Relaxed structures: Hf2ZrSe3Te3

A uniaxial stress strained Hf2ZrSe3Te3 along [010]. Positive strain is tensile. Indices refer to the conventional cell of the ordered crystal (Cm). The atoms and the rest of the lattice relaxed, so that the only stress is the imposed one.

Hf2ZrSe3Te3 (Cm), -2% uniaxial strain along [010], relaxed in PBE+D3(BJ) (VASP):
{"group": "Cm", "cell": {"a": 19.859, "b": 3.721, "c": 6.436, "beta": 91.46}, "sites": [["Hf", "2a", 0.1682, 0.5, 0.9919], ["Hf", "2a", 0.329, 0, 0.0007], ["Se", "2a", 0.0578, 0.5, 0.7485], ["Se", "2a", 0.2195, 0, 0.7501], ["Se", "2a", 0.2786, 0.5, 0.2438], ["Te", "2a", 0.1144, 0, 0.2859], ["Te", "2a", 0.3858, 0.5, 0.7133], ["Te", "2a", 0.4446, 0, 0.2776], ["Zr", "2a", 0.0023, 0, 0.9882]]}

Hf2ZrSe3Te3 (Cm), -1% uniaxial strain along [010], relaxed in PBE+D3(BJ) (VASP):
{"group": "Cm", "cell": {"a": 19.821, "b": 3.759, "c": 6.421, "beta": 91.23}, "sites": [["Hf", "2a", 0.1682, 0.5, 0.992], ["Hf", "2a", 0.329, 0, 0.0006], ["Se", "2a", 0.0577, 0.5, 0.7492], ["Se", "2a", 0.2194, 0, 0.7509], ["Se", "2a", 0.2787, 0.5, 0.2429], ["Te", "2a", 0.1144, 0, 0.2855], ["Te", "2a", 0.3858, 0.5, 0.7136], ["Te", "2a", 0.4445, 0, 0.2771], ["Zr", "2a", 0.0023, 0, 0.9882]]}

Hf2ZrSe3Te3 (Cm), +1% uniaxial strain along [010], relaxed in PBE+D3(BJ) (VASP):
{"group": "Cm", "cell": {"a": 19.748, "b": 3.835, "c": 6.39, "beta": 90.73}, "sites": [["Hf", "2a", 0.1682, 0.5, 0.9922], ["Hf", "2a", 0.329, 0, 0.0003], ["Se", "2a", 0.0575, 0.5, 0.7505], ["Se", "2a", 0.2191, 0, 0.7524], ["Se", "2a", 0.279, 0.5, 0.2412], ["Te", "2a", 0.1143, 0, 0.2848], ["Te", "2a", 0.386, 0.5, 0.7142], ["Te", "2a", 0.4444, 0, 0.2761], ["Zr", "2a", 0.0024, 0, 0.9882]]}

Hf2ZrSe3Te3 (Cm), +2% uniaxial strain along [010], relaxed in PBE+D3(BJ) (VASP):
{"group": "Cm", "cell": {"a": 19.711, "b": 3.873, "c": 6.374, "beta": 90.49}, "sites": [["Hf", "2a", 0.171, 0.5, 0.9998], ["Hf", "2a", 0.3318, 0, 0.0077], ["Se", "2a", 0.2209, 0, 0.7596], ["Se", "2a", 0.281, 0.5, 0.2469], ["Se", "2a", 0.4426, 0, 0.2488], ["Te", "2a", 0.0557, 0.5, 0.7244], ["Te", "2a", 0.1139, 0, 0.2855], ["Te", "2a", 0.3857, 0.5, 0.7155], ["Zr", "2a", 0.4976, 0.5, 0.0118]]}

Hf2ZrSe3Te3 (Cm), +2% uniaxial strain along [010], other dimensions held, relaxed in PBE+D3(BJ) (VASP):
{"group": "Cm", "cell": {"a": 19.784, "b": 3.873, "c": 6.406, "beta": 90.99}, "sites": [["Hf", "2a", 0.1709, 0.5, 0.0005], ["Hf", "2a", 0.3318, 0, 0.0072], ["Se", "2a", 0.2203, 0, 0.7618], ["Se", "2a", 0.2816, 0.5, 0.245], ["Se", "2a", 0.4431, 0, 0.2468], ["Te", "2a", 0.0552, 0.5, 0.7257], ["Te", "2a", 0.1144, 0, 0.2847], ["Te", "2a", 0.3851, 0.5, 0.7167], ["Zr", "2a", 0.4977, 0.5, 0.0116]]}
